Relaxed structures: WMoS2Se2

One point defect at a time was put into strained WMoS2Se2: S vacancy (next to 3 W); Mo-on-Se antisite (next to 3 Mo); Se-on-Mo antisite. The perfect cell has 24 atoms. Its lattice was held, and the atoms relaxed.

WMoS2Se2 (P3m1), under -1.5% of biaxial strain in the (0001) plane, relaxed in rVV10:
{"group": "P3m1", "cell": {"a": 3.165, "c": 13.005}, "sites": [["Mo", "1c", "2/3", "1/3", 0.755], ["S", "1a", 0, 0, 0.8765], ["S", "1c", "2/3", "1/3", 0.377], ["Se", "1a", 0, 0, 0.619], ["Se", "1c", "2/3", "1/3", 0.1179], ["W", "1a", 0, 0, 0.2546]]}

A neutral S vacancy (next to 3 W) in WMoS2Se2 (P3m1), under -1.5% of biaxial strain in the (0001) plane, 24-atom cell, relaxed in rVV10:
{"group": "P3m1", "cell": {"a": 6.331, "c": 13.005}, "sites": [["Mo", "1a", 0, 0, 0.754], ["Mo", "3d", 0, 0.5, 0.7534], ["S", "1c", "2/3", "1/3", 0.875], ["S", "3d", 0, 0.5, 0.3777], ["S", "3d", 0.1669, 0.3339, 0.8751], ["Se", "1a", 0, 0, 0.1149], ["Se", "1c", "2/3", "1/3", 0.6174], ["Se", "3d", 0.004, 0.502, 0.1215], ["Se", "3d", 0.1662, 0.3324, 0.6175], ["W", "1c", "2/3", "1/3", 0.2573], ["W", "3d", 0.1603, 0.3206, 0.2554]]}

A neutral Mo-on-Se antisite (next to 3 Mo) in WMoS2Se2 (P3m1), under -1.5% of biaxial strain in the (0001) plane, 24-atom cell, spin-polarized, relaxed in rVV10:
{"group": "P3m1", "cell": {"a": 6.331, "c": 13.005}, "sites": [["Mo", "1a", 0, 0, 0.7551], ["Mo", "1c", "2/3", "1/3", 0.6005], ["Mo", "3d", 0.5029, 0.0058, 0.7561], ["S", "1a", 0, 0, 0.3788], ["S", "1c", "2/3", "1/3", 0.8787], ["S", "3d", 0.1658, 0.3317, 0.8768], ["S", "3d", 0.5014, 0.0028, 0.3788], ["Se", "1a", 0, 0, 0.1196], ["Se", "3d", 0.001, 0.5005, 0.1191], ["Se", "3d", 0.1651, 0.3302, 0.6166], ["W", "1c", "2/3", "1/3", 0.2549], ["W", "3d", 0.1665, 0.333, 0.2567]]}

A neutral Se-on-Mo antisite in WMoS2Se2 (P3m1), under -1.5% of biaxial strain in the (0001) plane, 24-atom cell, relaxed in rVV10:
24
Lattice="-6.3305 0 0 3.1653 5.4824 0 0 0 -13.0045" pbc="T T T"
S -1.58 2.92 -11.535
S -3.06 5.417 -11.477
S -0.158 5.383 -11.535
S -4.718 2.719 -11.317
Se -1.702 0.978 -10.38
Mo -4.756 0.881 -9.767
Mo 0.031 3.632 -9.794
Mo -3.145 3.671 -9.767
Se -0.144 0.078 -7.997
Se -4.711 2.715 -8.033
Se -1.531 2.911 -7.879
Se -0.126 5.345 -7.879
S -4.744 0.905 -4.884
S -1.579 0.907 -4.878
S -3.16 3.649 -4.884
S 0.011 3.643 -4.873
W -4.738 2.731 -3.293
W -1.578 2.734 -3.29
W -3.16 5.474 -3.291
W 0.004 5.475 -3.29
Se -4.744 0.908 -1.517
Se -1.578 0.906 -1.514
Se -3.163 3.647 -1.517
Se 0.011 3.643 -1.52
